Computed properties of Rb2TaMnF6 (Fm-3m)

This crystal was built from Rb2VMnF6 (Fm-3m) by replacing V by Ta.

How was it computed?
HSE06: hybrid DFT (our DFT code), gave the structure
r2SCAN: meta-GGA DFT (our DFT code), relaxed for itself

Computing times, on virtual CPUs of a shared AMD EPYC server
Method | k-points | One run
HSE06 (our DFT code) | 7×7×7 | 68 s on 12 CPUs
r2SCAN (our DFT code) | 7×7×7 | 59 s on 1 CPU
SCAN+rVV10 (VASP) | 7×7×7 | not given
SCAN (VASP) | 7×7×7 | not given
One run is the wall time to compute the 10-atom cell from scratch, at fixed geometry with those k-points, plus any analysis of its bands, orbitals and charges, which differs between methods.

A machine-learned potential finds that this structure, once disturbed, distorts and gains at least 13 meV per atom. The formation energy's elemental references include antiferromagnetic fcc Mn. Bulk Rb2TaMnF6 was computed with parallel spins. At its relaxed geometry under PBEsol, one antiparallel start ends about 65 meV per magnetic atom higher, and no other order was tried.

What does the calculation predict?
Property | HSE06 | r2SCAN
Band gap (eV) | 0.89 | 0.14
Formation energy (eV/atom) | −2.537 | −2.636
Spin moment per atom (μB) | 0.20 | 0.20
Volume per atom (Å³) | 16.16 | 15.84

All-electron PBEsol in the program FLEUR disagrees on the spin moment per atom, giving 0.49 μB. The machine-learned potential MACE-MPA-0 disagrees on the volume per atom, giving 17.85 Å³. Local-orbital PBEsol in the program CP2K has no result, as it didn't converge within the allowed steps.

What is known of its stability?
At 0 K, HSE06 finds no imaginary vibration at the zone centre, though PBEsol in our DFT code finds it unstable against strain.

Where are the atoms?
The crystal is cubic (Fm-3m). Its primitive cell in POSCAR format:
Rb2TaMnF6
1.0
0 4.3232 4.3232
4.3232 0 4.3232
4.3232 4.3232 0
F Ta Mn Rb
6 1 1 2
Direct
0.7551 0.2449 0.2449
0.2449 0.7551 0.7551
0.2449 0.7551 0.2449
0.7551 0.2449 0.7551
0.2449 0.2449 0.7551
0.7551 0.7551 0.2449
0.5 0.5 0.5
0 0 0
0.25 0.25 0.25
0.75 0.75 0.75